Relaxed structures: NbS2

In NbS2, every Nb atom was replaced by V or Ta. Each began in the structure of NbS2, and the atoms and the lattice relaxed within its symmetry.

NbS2 (P63/mmc), relaxed in vdW-DF3-opt1 (Quantum ESPRESSO):
{"group": "P6_3/mmc", "cell": {"a": 3.329, "c": 23.238}, "sites": [["Nb", "2a", 0, 0, 0], ["Nb", "2b", 0, 0, 0.25], ["S", "4f", "1/3", "2/3", 0.0668], ["S", "4f", "1/3", "2/3", 0.683]]}

VS2 (P63/mmc), spin-polarized, relaxed in r2SCAN+D3(BJ) (our DFT code):
{"group": "P6_3/mmc", "cell": {"a": 3.195, "c": 23.408}, "sites": [["S", "4f", "1/3", "2/3", 0.0616], ["S", "4f", "1/3", "2/3", 0.6873], ["V", "2a", 0, 0, 0], ["V", "2b", 0, 0, 0.25]]}

VS2 (P63/mmc), spin-polarized, relaxed in rVV10 (our DFT code):
{"group": "P6_3/mmc", "cell": {"a": 3.226, "c": 23.483}, "sites": [["S", "4f", "1/3", "2/3", 0.0625], ["S", "4f", "1/3", "2/3", 0.6867], ["V", "2a", 0, 0, 0], ["V", "2b", 0, 0, 0.25]]}

VS2 (P63/mmc), spin-polarized, relaxed in LDA (GPAW) (doubtful):
{"group": "P6_3/mmc", "cell": {"a": 3.109, "c": 21.704}, "sites": [["S", "4f", "1/3", "2/3", 0.0671], ["S", "4f", "1/3", "2/3", 0.6833], ["V", "2a", 0, 0, 0], ["V", "2b", 0, 0, 0.25]]}

VS2 (P63/mmc), spin-polarized, relaxed in HSE06+D3(BJ) (our DFT code):
{"group": "P6_3/mmc", "cell": {"a": 3.161, "c": 22.552}, "sites": [["S", "4f", "1/3", "2/3", 0.0634], ["S", "4f", "1/3", "2/3", 0.6854], ["V", "2a", 0, 0, 0], ["V", "2b", 0, 0, 0.25]]}

VS2 (P63/mmc), held on the lattice of NbS2, spin-polarized, relaxed in rVV10 (our DFT code):
{"group": "P6_3/mmc", "cell": {"a": 3.393, "c": 23.746}, "sites": [["S", "4f", "1/3", "2/3", 0.0592], ["S", "4f", "1/3", "2/3", 0.6886], ["V", "2a", 0, 0, 0], ["V", "2b", 0, 0, 0.25]]}

VS2 (P63/mmc), held on the lattice of NbS2, spin-polarized, relaxed in LDA (GPAW) (doubtful):
{"group": "P6_3/mmc", "cell": {"a": 3.282, "c": 22.503}, "sites": [["S", "4f", "1/3", "2/3", 0.0623], ["S", "4f", "1/3", "2/3", 0.6874], ["V", "2a", 0, 0, 0], ["V", "2b", 0, 0, 0.25]]}

VS2 (P63/mmc), held on the lattice of NbS2, spin-polarized, relaxed in HSE06+D3(BJ) (our DFT code):
{"group": "P6_3/mmc", "cell": {"a": 3.288, "c": 22.589}, "sites": [["S", "4f", "1/3", "2/3", 0.0615], ["S", "4f", "1/3", "2/3", 0.6868], ["V", "2a", 0, 0, 0], ["V", "2b", 0, 0, 0.25]]}
